Nb10CuRh (C2/m)

Nb10CuRh was modelled from Nb5Rh (Cmmm) by replacing 50% of the Rh by Cu in an ordered pattern.

Method
The DFT code relaxed the cell in r2SCAN, with the DFT code's soft PAW datasets, plane waves to 500 eV, Gaussian smearing of 0.1 eV. A copy was also relaxed with the hybrid HSE06, PBEsol and the hybrid HISS+SOC.

Computing times, on virtual CPUs of a shared AMD EPYC server
Method | k-points | One run
r2SCAN | 6×6×5 | 77 s on 1 CPU
PBEsol | 6×6×5 | 60 s on 1 CPU
r2SCAN+SOC | 6×6×5 | 75 s on 4 CPUs
HSE06 | 6×6×5 | 67 s on 8 CPUs
HISS+SOC | 6×6×5 | 7.5 min on 16 CPUs
One run is the wall time to compute the 12-atom cell from scratch, at fixed geometry with those k-points, plus any analysis of its bands, orbitals and charges, which differs between methods.

HSE06 tends to make a metal's bands too wide and its moments too large, so a GGA is often nearer to measurement. HISS+SOC tends to make a metal's bands too wide and its moments too large, so a GGA is often nearer to measurement. HISS is a doubly range-separated hybrid on PBE, with exact exchange only at middle range. The density of states is a broadened average over interpolated bands, and can be 20% or more from the value at the Fermi level itself.

Structure
The crystal is monoclinic (C2/m). Its primitive cell in extended XYZ format, in Å:
12
Lattice="4.571 -0.0033 3.3146 -4.571 0.0033 3.3146 2.2905 -6.781 0" pbc="T T T"
Nb 0 0 0
Nb 0 0 3.315
Nb -2.29 -2.227 3.294
Nb 2.281 -2.231 3.335
Nb 0.01 -4.55 3.294
Nb 4.581 -4.554 3.335
Nb 2.308 -4.565 1.657
Nb 2.271 -4.581 4.972
Nb -0.017 -2.216 4.972
Nb 0.02 -2.2 1.657
Cu 2.286 -0.002 1.657
Rh -2.286 0.002 1.657

Properties
Formation energy (eV/atom): r2SCAN gives −0.065, HSE06 gives −0.076, PBEsol gives −0.057
Volume per atom (Å³): r2SCAN gives 17.12, HSE06 gives 16.95, PBEsol gives 16.69, HISS+SOC gives 16.96
Bulk modulus (GPa): r2SCAN gives 184, PBEsol gives 192
Density of states within 0.4 eV of E_F (states/eV per atom): r2SCAN gives 0.93, HSE06 gives 0.77, PBEsol gives 0.94, HISS+SOC gives 0.76
Shear modulus (GPa): r2SCAN gives 54, PBEsol gives 60
Debye temperature from elasticity (K): r2SCAN gives 323, PBEsol gives 337

It has no band gap in r2SCAN, and the states at the Fermi level are mainly Nb d. It has none in HSE06 or HISS+SOC either.

Stability
At 0 K, PBEsol finds it unstable, with imaginary vibration at the zone centre (down to 44i cm⁻¹).